Relaxed structures: HfN

Films of HfN were cut with (001) or (110) faces. Each has the bulk's composition, and bare surfaces. The in-plane lattice was held at the bulk's, and all atoms relaxed.

The (001) surface of HfN (Fm-3m), 11.4 Å film, relaxed in PBE (VASP):
10
Lattice="3.2063 0 0 0 3.2063 0 0 0 22.0975" pbc="T T F"
N 1.603 1.603 6.439
Hf 0 0 6.638
N 0 0 8.792
Hf 1.603 1.603 8.782
Hf 0 0 11.049
N 1.603 1.603 11.049
N 0 0 13.306
Hf 1.603 1.603 13.316
Hf 0 0 15.46
N 1.603 1.603 15.658

The (110) surface of HfN (Fm-3m), 11.3 Å film, relaxed in PBE (VASP):
14
Lattice="3.2063 0 0 0 4.5344 0 0 0 22.6494" pbc="T T F"
Hf 1.603 0 6.586
N 1.603 2.267 6.608
Hf 0 2.267 8.042
N 0 0 8.074
Hf 1.603 0 9.69
N 1.603 2.267 9.744
N 0 0 11.325
Hf 0 2.267 11.325
N 1.603 2.267 12.905
Hf 1.603 0 12.96
N 0 0 14.575
Hf 0 2.267 14.607
N 1.603 2.267 16.041
Hf 1.603 0 16.063
